Relaxed structures: Cd2SbTaAs4

In Cd2SbTaAs4, every Ta atom was replaced by V or Nb. Each began in the structure of Cd2SbTaAs4, and the atoms and the lattice relaxed within its symmetry.

Cd2SbTaAs4 (Pmm2), relaxed in PBEsol (Quantum ESPRESSO):
{"group": "Pmm2", "cell": {"a": 4.235, "b": 8.812, "c": 5.93}, "sites": [["As", "1c", 0.5, 0, 0.2675], ["As", "1d", 0.5, 0.5, 0.2329], ["As", "2g", 0, 0.2153, 0.7418], ["Cd", "2h", 0.5, 0.2441, 0.0047], ["Sb", "1b", 0, 0.5, 0.5192], ["Ta", "1a", 0, 0, 0.4873]]}

Cd2SbTaAs4 (Pmm2), relaxed in optB86b-vdW (VASP):
{"group": "Pmm2", "cell": {"a": 4.265, "b": 8.927, "c": 5.995}, "sites": [["As", "1c", 0.5, 0, 0.2698], ["As", "1d", 0.5, 0.5, 0.231], ["As", "2g", 0, 0.2145, 0.7403], ["Cd", "2h", 0.5, 0.2432, 0.0053], ["Sb", "1b", 0, 0.5, 0.5191], ["Ta", "1a", 0, 0, 0.4888]]}

Cd2SbTaAs4 (Pmm2), relaxed in revTPSS (VASP):
{"group": "Pmm2", "cell": {"a": 4.234, "b": 8.923, "c": 5.968}, "sites": [["As", "1c", 0.5, 0, 0.2674], ["As", "1d", 0.5, 0.5, 0.2334], ["As", "2g", 0, 0.2141, 0.7387], ["Cd", "2h", 0.5, 0.2436, 0.0062], ["Sb", "1b", 0, 0.5, 0.5211], ["Ta", "1a", 0, 0, 0.4882]]}

Cd2SbVAs4 (Pmm2), relaxed in PBEsol (Quantum ESPRESSO):
{"group": "Pmm2", "cell": {"a": 4.185, "b": 8.603, "c": 5.85}, "sites": [["As", "1c", 0.5, 0, 0.2905], ["As", "1d", 0.5, 0.5, 0.2336], ["As", "2g", 0, 0.2042, 0.7326], ["Cd", "2h", 0.5, 0.2374, 0.0044], ["Sb", "1b", 0, 0.5, 0.5249], ["V", "1a", 0, 0, 0.4771]]}

Cd2SbVAs4 (Pmm2), relaxed in revTPSS (VASP):
{"group": "Pmm2", "cell": {"a": 4.199, "b": 8.694, "c": 5.877}, "sites": [["As", "1c", 0.5, 0, 0.2896], ["As", "1d", 0.5, 0.5, 0.2353], ["As", "2g", 0, 0.2042, 0.7306], ["Cd", "2h", 0.5, 0.2375, 0.0051], ["Sb", "1b", 0, 0.5, 0.5266], ["V", "1a", 0, 0, 0.4772]]}

Cd2SbNbAs4 (Pmm2), relaxed in PBEsol (Quantum ESPRESSO):
{"group": "Pmm2", "cell": {"a": 4.249, "b": 8.728, "c": 5.961}, "sites": [["As", "1c", 0.5, 0, 0.2671], ["As", "1d", 0.5, 0.5, 0.2372], ["As", "2g", 0, 0.2159, 0.7427], ["Cd", "2h", 0.5, 0.2448, 0.0035], ["Nb", "1a", 0, 0, 0.4841], ["Sb", "1b", 0, 0.5, 0.5192]]}

Cd2SbNbAs4 (Pmm2), relaxed in optB86b-vdW (VASP):
{"group": "Pmm2", "cell": {"a": 4.281, "b": 8.844, "c": 6.029}, "sites": [["As", "1c", 0.5, 0, 0.2683], ["As", "1d", 0.5, 0.5, 0.2356], ["As", "2g", 0, 0.2152, 0.7416], ["Cd", "2h", 0.5, 0.2442, 0.0041], ["Nb", "1a", 0, 0, 0.4854], ["Sb", "1b", 0, 0.5, 0.5193]]}

Cd2SbNbAs4 (Pmm2), relaxed in revTPSS (VASP):
{"group": "Pmm2", "cell": {"a": 4.258, "b": 8.828, "c": 6.005}, "sites": [["As", "1c", 0.5, 0, 0.2659], ["As", "1d", 0.5, 0.5, 0.2384], ["As", "2g", 0, 0.2156, 0.7406], ["Cd", "2h", 0.5, 0.2448, 0.0046], ["Nb", "1a", 0, 0, 0.4848], ["Sb", "1b", 0, 0.5, 0.5206]]}
